Relaxed structures: CaHe2TiF6

In CaHe2TiF6, every Ca atom was replaced by Mg, Sr or Cd. Each began in the structure of CaHe2TiF6, and the atoms and the lattice relaxed within its symmetry.

CaHe2TiF6 (Fm-3m), relaxed in LDA (our DFT code):
{"group": "Fm-3m", "cell": {"a": 8.105}, "sites": [["Ca", "4a", 0, 0, 0], ["F", "24e", 0, 0, 0.2717], ["He", "8c", 0.25, 0.25, 0.25], ["Ti", "4b", 0, 0, 0.5]]}

CaHe2TiF6 (Fm-3m), relaxed in r2SCAN+D3(BJ) (our DFT code):
{"group": "Fm-3m", "cell": {"a": 8.231}, "sites": [["Ca", "4a", 0, 0, 0], ["F", "24e", 0, 0, 0.273], ["He", "8c", 0.25, 0.25, 0.25], ["Ti", "4b", 0, 0, 0.5]]}

MgHe2TiF6 (Fm-3m), relaxed in PBEsol (VASP):
{"group": "Fm-3m", "cell": {"a": 7.72}, "sites": [["F", "24e", 0, 0, 0.2575], ["He", "8c", 0.25, 0.25, 0.25], ["Mg", "4a", 0, 0, 0], ["Ti", "4b", 0, 0, 0.5]]}

MgHe2TiF6 (Fm-3m), relaxed in LDA (our DFT code):
{"group": "Fm-3m", "cell": {"a": 7.601}, "sites": [["F", "24e", 0, 0, 0.2567], ["He", "8c", 0.25, 0.25, 0.25], ["Mg", "4a", 0, 0, 0], ["Ti", "4b", 0, 0, 0.5]]}

MgHe2TiF6 (Fm-3m), relaxed in r2SCAN+D3(BJ) (our DFT code):
{"group": "Fm-3m", "cell": {"a": 7.694}, "sites": [["F", "24e", 0, 0, 0.2573], ["He", "8c", 0.25, 0.25, 0.25], ["Mg", "4a", 0, 0, 0], ["Ti", "4b", 0, 0, 0.5]]}

SrHe2TiF6 (Fm-3m), relaxed in PBEsol (VASP):
{"group": "Fm-3m", "cell": {"a": 8.558}, "sites": [["F", "24e", 0, 0, 0.2811], ["He", "8c", 0.25, 0.25, 0.25], ["Sr", "4a", 0, 0, 0], ["Ti", "4b", 0, 0, 0.5]]}

SrHe2TiF6 (Fm-3m), relaxed in LDA (our DFT code):
{"group": "Fm-3m", "cell": {"a": 8.418}, "sites": [["F", "24e", 0, 0, 0.28], ["He", "8c", 0.25, 0.25, 0.25], ["Sr", "4a", 0, 0, 0], ["Ti", "4b", 0, 0, 0.5]]}

SrHe2TiF6 (Fm-3m), relaxed in r2SCAN+D3(BJ) (our DFT code):
{"group": "Fm-3m", "cell": {"a": 8.556}, "sites": [["F", "24e", 0, 0, 0.2815], ["He", "8c", 0.25, 0.25, 0.25], ["Sr", "4a", 0, 0, 0], ["Ti", "4b", 0, 0, 0.5]]}

CdHe2TiF6 (Fm-3m), relaxed in PBEsol (VASP):
{"group": "Fm-3m", "cell": {"a": 8.185}, "sites": [["Cd", "4a", 0, 0, 0], ["F", "24e", 0, 0, 0.2713], ["He", "8c", 0.25, 0.25, 0.25], ["Ti", "4b", 0, 0, 0.5]]}

CdHe2TiF6 (Fm-3m), relaxed in LDA (our DFT code):
{"group": "Fm-3m", "cell": {"a": 8.045}, "sites": [["Cd", "4a", 0, 0, 0], ["F", "24e", 0, 0, 0.2701], ["He", "8c", 0.25, 0.25, 0.25], ["Ti", "4b", 0, 0, 0.5]]}

CdHe2TiF6 (Fm-3m), relaxed in r2SCAN+D3(BJ) (our DFT code):
{"group": "Fm-3m", "cell": {"a": 8.159}, "sites": [["Cd", "4a", 0, 0, 0], ["F", "24e", 0, 0, 0.2711], ["He", "8c", 0.25, 0.25, 0.25], ["Ti", "4b", 0, 0, 0.5]]}

SrHe2TiF6 (Fm-3m), held on the lattice of CaHe2TiF6, relaxed in r2SCAN (our DFT code):
{"group": "Fm-3m", "cell": {"a": 8.251}, "sites": [["F", "24e", 0, 0, 0.2773], ["He", "8c", 0.25, 0.25, 0.25], ["Sr", "4a", 0, 0, 0], ["Ti", "4b", 0, 0, 0.5]]}

SrHe2TiF6 (Fm-3m), held on the lattice of CaHe2TiF6, relaxed in PBEsol (VASP):
{"group": "Fm-3m", "cell": {"a": 8.245}, "sites": [["F", "24e", 0, 0, 0.2768], ["He", "8c", 0.25, 0.25, 0.25], ["Sr", "4a", 0, 0, 0], ["Ti", "4b", 0, 0, 0.5]]}

SrHe2TiF6 (Fm-3m), held on the lattice of CaHe2TiF6, relaxed in LDA (our DFT code):
{"group": "Fm-3m", "cell": {"a": 8.105}, "sites": [["F", "24e", 0, 0, 0.2758], ["He", "8c", 0.25, 0.25, 0.25], ["Sr", "4a", 0, 0, 0], ["Ti", "4b", 0, 0, 0.5]]}

SrHe2TiF6 (Fm-3m), held on the lattice of CaHe2TiF6, relaxed in r2SCAN+D3(BJ) (our DFT code):
{"group": "Fm-3m", "cell": {"a": 8.231}, "sites": [["F", "24e", 0, 0, 0.277], ["He", "8c", 0.25, 0.25, 0.25], ["Sr", "4a", 0, 0, 0], ["Ti", "4b", 0, 0, 0.5]]}
